Relaxed structures: CaZn2Al2

Films of CaZn2Al2 with (110) faces were cut to different thicknesses. Each has the bulk's composition, and bare surfaces. Indices refer to the conventional cell of the ordered crystal (Cmme). On the tetragonal axes of the simpler crystal in which Al and Zn aren't told apart, (110) is of the type {100}. The in-plane lattice was held at the bulk's, and all atoms relaxed.

CaZn2Al2 (P4/nmm), relaxed in PBEsol:
{"group": "P4/nmm", "origin": 2, "cell": {"a": 4.129, "c": 11.06}, "sites": [["Al", "2b", 0.25, 0.75, 0.5], ["Al", "2c", 0.25, 0.25, 0.1355], ["Ca", "2c", 0.25, 0.25, 0.7513], ["Zn", "2a", 0.25, 0.75, 0], ["Zn", "2c", 0.25, 0.25, 0.3594]]}

CaZn2Al2 (P4/nmm), relaxed in r2SCAN+D3(BJ):
{"group": "P4/nmm", "origin": 2, "cell": {"a": 4.128, "c": 11.038}, "sites": [["Al", "2b", 0.25, 0.75, 0.5], ["Al", "2c", 0.25, 0.25, 0.1352], ["Ca", "2c", 0.25, 0.25, 0.7512], ["Zn", "2a", 0.25, 0.75, 0], ["Zn", "2c", 0.25, 0.25, 0.3597]]}

The (110) surface of CaZn2Al2 (P4/nmm), 4.1 Å film, relaxed in r2SCAN:
10
Lattice="11.1052 0 0 0 4.1589 0 0 0 15.0688" pbc="T T F"
Al 9.747 0.005 6.226
Zn 7.249 0.005 6.553
Zn 0.051 2.085 6.663
Ca 2.534 0.005 6.757
Al 5.735 2.085 6.771
Al 5.37 0.005 8.298
Ca 8.571 2.085 8.312
Zn 11.054 0.005 8.406
Zn 3.856 2.085 8.516
Al 1.358 2.085 8.843

The (110) surface of CaZn2Al2 (P4/nmm), 4.1 Å film, relaxed in PBEsol:
10
Lattice="11.0596 0 0 0 4.1296 0 0 0 15.0688" pbc="T T F"
Al 9.704 0.005 6.196
Zn 7.211 0.005 6.53
Zn 0.083 2.07 6.646
Al 5.684 2.07 6.744
Ca 2.549 0.005 6.782
Al 5.376 0.005 8.325
Ca 8.51 2.07 8.286
Zn 10.977 0.005 8.423
Zn 3.849 2.07 8.539
Al 1.355 2.07 8.873

The (110) surface of CaZn2Al2 (P4/nmm), 4.1 Å film, relaxed in r2SCAN+D3(BJ):
10
Lattice="11.0378 0 0 0 4.128 0 0 0 15.0688" pbc="T T F"
Al 9.682 0.005 6.193
Zn 7.192 0.005 6.511
Zn 0.069 2.069 6.663
Ca 2.555 0.005 6.766
Al 5.662 2.069 6.753
Al 5.376 0.005 8.316
Ca 8.483 2.069 8.303
Zn 10.969 0.005 8.405
Zn 3.846 2.069 8.558
Al 1.356 2.069 8.875

The (110) surface of CaZn2Al2 (P4/nmm), 6.2 Å film, relaxed in r2SCAN:
15
Lattice="11.1052 0 0 0 4.1589 0 0 0 17.1376" pbc="T T F"
Al 9.683 0.007 6.229
Zn 7.175 0.007 6.525
Zn 11.07 2.087 6.542
Ca 2.681 0.007 6.573
Al 5.616 2.087 6.705
Al 5.519 0.007 8.569
Zn 11.022 0.007 8.569
Al 1.421 2.087 8.569
Zn 3.887 2.087 8.569
Ca 8.469 2.087 8.569
Al 5.616 2.087 10.432
Ca 2.681 0.007 10.564
Zn 7.175 0.007 10.613
Zn 11.07 2.087 10.595
Al 9.683 0.007 10.909

The (110) surface of CaZn2Al2 (P4/nmm), 6.2 Å film, relaxed in PBEsol:
15
Lattice="11.0596 0 0 0 4.1296 0 0 0 17.1376" pbc="T T F"
Al 9.643 0.007 6.248
Zn 7.141 0.007 6.536
Zn 11.053 2.072 6.531
Ca 2.669 0.007 6.579
Al 5.57 2.072 6.663
Al 5.489 0.007 8.569
Zn 10.976 0.007 8.569
Al 1.422 2.072 8.569
Zn 3.882 2.072 8.569
Ca 8.425 2.072 8.569
Al 5.57 2.072 10.475
Ca 2.669 0.007 10.559
Zn 7.141 0.007 10.602
Zn 11.053 2.072 10.606
Al 9.643 0.007 10.89

The (110) surface of CaZn2Al2 (P4/nmm), 6.2 Å film, relaxed in r2SCAN+D3(BJ):
15
Lattice="11.0378 0 0 0 4.128 0 0 0 17.1376" pbc="T T F"
Al 9.627 0.007 6.226
Zn 7.124 0.007 6.508
Zn 11.017 2.071 6.548
Ca 2.67 0.007 6.56
Al 5.562 2.071 6.672
Al 5.496 0.007 8.569
Zn 10.948 0.007 8.569
Al 1.423 2.071 8.569
Zn 3.877 2.071 8.569
Ca 8.402 2.071 8.569
Al 5.562 2.071 10.465
Ca 2.67 0.007 10.578
Zn 7.124 0.007 10.63
Zn 11.017 2.071 10.589
Al 9.627 0.007 10.912

The (110) surface of CaZn2Al2 (P4/nmm), 8.3 Å film, relaxed in r2SCAN:
20
Lattice="11.1052 0 0 0 4.1589 0 0 0 19.2065" pbc="T T F"
Al 9.596 0.009 6.242
Zn 7.031 0.009 6.387
Ca 2.743 0.009 6.624
Al 5.484 2.088 6.554
Zn 11.018 2.088 6.646
Zn 11.083 0.009 8.399
Ca 8.333 2.088 8.445
Al 5.538 0.009 8.557
Al 1.465 2.088 8.646
Zn 3.957 2.088 8.602
Zn 7.148 0.009 10.604
Al 9.64 0.009 10.561
Al 5.567 2.088 10.65
Ca 2.772 0.009 10.762
Zn 0.023 2.088 10.808
Zn 0.087 0.009 12.561
Ca 8.362 2.088 12.583
Al 5.621 0.009 12.653
Zn 4.075 2.088 12.82
Al 1.509 2.088 12.964

The (110) surface of CaZn2Al2 (P4/nmm), 8.3 Å film, relaxed in PBEsol:
20
Lattice="11.0596 0 0 0 4.1296 0 0 0 19.2065" pbc="T T F"
Al 9.54 0.009 6.255
Zn 6.989 0.009 6.394
Al 5.441 2.074 6.548
Ca 2.723 0.009 6.658
Zn 10.978 2.074 6.663
Zn 11.036 0.009 8.392
Ca 8.291 2.074 8.441
Al 5.511 0.009 8.566
Zn 3.936 2.074 8.612
Al 1.458 2.074 8.674
Al 9.601 0.009 10.533
Zn 7.124 0.009 10.594
Al 5.549 2.074 10.641
Ca 2.768 0.009 10.765
Zn 0.023 2.074 10.814
Zn 0.081 0.009 12.544
Ca 8.337 2.074 12.549
Al 5.619 0.009 12.659
Zn 4.071 2.074 12.812
Al 1.52 2.074 12.951

The (110) surface of CaZn2Al2 (P4/nmm), 8.3 Å film, relaxed in r2SCAN+D3(BJ):
20
Lattice="11.0378 0 0 0 4.128 0 0 0 19.2065" pbc="T T F"
Al 9.539 0.009 6.235
Zn 6.987 0.009 6.387
Ca 2.717 0.009 6.622
Al 5.442 2.073 6.559
Zn 10.963 2.073 6.652
Zn 11.006 0.009 8.399
Ca 8.284 2.073 8.447
Al 5.505 0.009 8.559
Zn 3.931 2.073 8.611
Al 1.455 2.073 8.655
Zn 7.107 0.009 10.596
Al 9.583 0.009 10.552
Al 5.533 2.073 10.647
Ca 2.754 0.009 10.76
Zn 0.031 2.073 10.808
Zn 0.075 0.009 12.555
Al 5.596 0.009 12.647
Ca 8.321 2.073 12.584
Zn 4.051 2.073 12.819
Al 1.498 2.073 12.971
